Relaxed structures: SnSi4Ge5

In SnSi4Ge5, every Sn atom was replaced by Zr or Pb. Each began in the structure of SnSi4Ge5, and the atoms and the lattice relaxed within its symmetry.

SnSi4Ge5 (Imm2), relaxed in PBEsol (VASP):
{"group": "Imm2", "cell": {"a": 3.989, "b": 4.001, "c": 28.317}, "sites": [["Ge", "2a", 0, 0, 0.1935], ["Ge", "2a", 0, 0, 0.5981], ["Ge", "2a", 0, 0, 0.9975], ["Ge", "2b", 0, 0.5, 0.3552], ["Ge", "2b", 0, 0.5, 0.5479], ["Si", "2a", 0, 0, 0.4034], ["Si", "2a", 0, 0, 0.8072], ["Si", "2b", 0, 0.5, 0.1462], ["Si", "2b", 0, 0.5, 0.9495], ["Sn", "2b", 0, 0.5, 0.7516]]}
